Orthorhombic LaPdPt4 from first principles

This crystal was modelled from CaPd5 (P6/mmm) by replacing Ca by La, then replacing 80% of the Pd by Pt in an ordered pattern.

How was it computed?
The DFT code relaxed the cell in PBEsol, with the DFT code's soft PAW datasets, plane waves to 420 eV, Gaussian smearing of 0.1 eV. A copy was also relaxed with the machine-learned potential PET-OMat-S.

Computing times, on virtual CPUs of a shared Intel Xeon (Granite Rapids) server
Method | k-points | One run
PBEsol | 8×8×8 | 77 s on 1 CPU
PET-OMat-S | n/a | under 1 s on 1 CPU
One run is the wall time to compute the 6-atom cell from scratch, at fixed geometry with those k-points, plus any analysis of its bands, orbitals and charges, which differs between methods.

The density of states is a broadened average over interpolated bands, and can be 20% or more from the value at the Fermi level itself.

Where are the atoms?
The crystal is orthorhombic (Cmmm). Its primitive cell in extended XYZ format, in Å:
6
Lattice="5.3743 -0.0025 0 -2.6894 4.653 0 0 0 4.3718" pbc="T T T"
La 0 0 0
Pt -0.012 3.107 0
Pt 2.697 1.543 0
Pt 2.687 -0.001 2.186
Pt -1.345 2.327 2.186
Pd 1.342 2.325 2.186

What does the calculation predict?
Method | Formation energy (eV/atom) | Volume per atom (Å³) | Bulk modulus (GPa) | Density of states within 0.4 eV of E_F (states/eV per atom)
PBEsol | −0.693 | 18.22 | n/a | 0.68
PET-OMat-S | −0.741 | 18.93 | 163 | n/a

It has no band gap in PBEsol, and the states at the Fermi level are mainly Pt d.

What is known of its stability?
At 0 K, PET-OMat-S finds no imaginary vibration in a supercell of 48 atoms. Its PBEsol energy of mixing from LaPd5 and LaPt5 in the P6/mmm structure is +4 meV/atom.